Mn3O4F2 (Pnnm)

The starting structure is Materials Project mp-763274.

VASP relaxed the atoms and the lattice in PBE+U, with PBE PAW potentials (O, F, Mn_pv), a 520 eV cutoff, Gaussian smearing of 0.05 eV, U = 3.9 eV on Mn d and 5×2×8 k-points along the computed cell's own vectors. r2SCAN was run once at that geometry, with no U, from the same starting spins. The spins are collinear and spin–orbit coupling is left out, so no moment has an orbital part. An atom's moment is the part within a sphere round it, so the atoms' moments needn't add up to the cell's. In a test, such moments on V to Ni lay typically 0.2 to 0.4 μB from measured ordered moments. In a test, a search of spin orders like the one below ended with antiparallel spins for three in four known antiferromagnets, and with parallel ones for seven in eight ferromagnets.

Computing times, on virtual CPUs of a shared Intel Xeon server
Method | k-points | Work | Runs | Total CPU time
PBE+U (VASP) | 5×2×8 | 1 cell of 18 atoms, relaxed | 5 | 4.9 h
r2SCAN (VASP) | 5×2×8 | 1 cell of 18 atoms, fixed geometry | 1 | 2.2 h
A total includes any relaxation, mostly from another method's geometry, and further runs for band edges, spin states, other properties or references, whose cells and meshes can differ.

In a metal, r2SCAN tends to overstate moments. The PBE+U formation energy is against the pure elements, each relaxed by the same method but with no U on Mn. It includes the fitted corrections of Wang et al. (2021) that the Materials Project uses: −0.687 eV for each O, −0.462 eV for each F and −1.668 eV for each Mn. In a test on known compounds, such values lay typically 0.05 eV per atom from measured enthalpies, and over 0.18 in one case of ten. It doesn't show whether the crystal is stable against other compounds.

The crystal is orthorhombic, Pnnm (No. 58), with a = 4.667 Å, b = 14.051 Å, c = 3.039 Å. These and the sites are of the conventional cell, and the computed one has 18 atoms.

Element | Site | Position | Spin moment in PBE+U (μB) | Spin moment in r2SCAN (μB)
O | 4g | 0.8273, 0.0658, 0 | −0.11 | −0.02
O | 4g | 0.2741, 0.2682, 0 | −0.19 | −0.08
F | 4g | 0.1378, 0.6098, 0 | 0.01 | 0.04
Mn | 4g | 0.5852, 0.1743, 0 | 3.68 | 3.48
Mn | 2b | 0, 0, 1/2 | 3.95 | 3.83

Net spin moment of the 18-atom cell: PBE+U gives 22.00 μB, r2SCAN gives 22.00 μB
Formation energy: PBE+U gives −2.155 eV/atom
Volume: PBE+U gives 11.07 Å³ per atom

In PBE+U the state given has parallel spins, and no gap or one of under 0.1 eV. Its spins started with sizes of 5 μB on Mn. The crystal was first relaxed from a start with parallel spins, and two other patterns of signs were then tried at that geometry. The first state is the one given. The nearest other had antiparallel spins that don't cancel, with a net moment of 14.00 μB for this cell, and lay 13 meV per atom of Mn above it. An order that wasn't tried may lie lower. The relaxation kept the symmetry of the atoms and their starting spins. Any distortions of under 0.02 Å were then averaged out.